Relaxed structures: MnPt2Ni3

In MnPt2Ni3 at 4 GPa, every Mn atom was replaced by Fe or Co. Each began in the structure of MnPt2Ni3, and the atoms and the lattice relaxed at 4 GPa within its symmetry.

MnPt2Ni3 (Pmmm), at 4 GPa, spin-polarized, relaxed in r2SCAN (VASP):
{"group": "Pmmm", "cell": {"a": 2.691, "b": 3.535, "c": 7.972}, "sites": [["Mn", "1a", 0, 0, 0], ["Ni", "1h", 0.5, 0.5, 0.5], ["Ni", "2t", 0.5, 0.5, 0.1613], ["Pt", "2q", 0, 0, 0.3274]]}

FePt2Ni3 (Pmmm), at 4 GPa, spin-polarized, relaxed in r2SCAN (VASP) (doubtful: two programs disagree under PBEsol):
{"group": "Pmmm", "cell": {"a": 2.662, "b": 3.496, "c": 7.957}, "sites": [["Fe", "1a", 0, 0, 0], ["Ni", "1h", 0.5, 0.5, 0.5], ["Ni", "2t", 0.5, 0.5, 0.1526], ["Pt", "2q", 0, 0, 0.3254]]}

FePt2Ni3 (Pmmm), at 4 GPa, spin-polarized, relaxed in PBEsol (VASP) (doubtful: two programs disagree under PBEsol):
{"group": "Pmmm", "cell": {"a": 2.623, "b": 3.504, "c": 7.861}, "sites": [["Fe", "1a", 0, 0, 0], ["Ni", "1h", 0.5, 0.5, 0.5], ["Ni", "2t", 0.5, 0.5, 0.1528], ["Pt", "2q", 0, 0, 0.3252]]}

CoPt2Ni3 (Pmmm), at 4 GPa, spin-polarized, relaxed in r2SCAN (VASP) (doubtful: two programs disagree under PBEsol):
{"group": "Pmmm", "cell": {"a": 2.625, "b": 3.532, "c": 7.88}, "sites": [["Co", "1a", 0, 0, 0], ["Ni", "1h", 0.5, 0.5, 0.5], ["Ni", "2t", 0.5, 0.5, 0.1506], ["Pt", "2q", 0, 0, 0.3243]]}

CoPt2Ni3 (Pmmm), at 4 GPa, spin-polarized, relaxed in PBEsol (VASP) (doubtful: two programs disagree under PBEsol):
{"group": "Pmmm", "cell": {"a": 2.613, "b": 3.496, "c": 7.823}, "sites": [["Co", "1a", 0, 0, 0], ["Ni", "1h", 0.5, 0.5, 0.5], ["Ni", "2t", 0.5, 0.5, 0.1511], ["Pt", "2q", 0, 0, 0.3243]]}
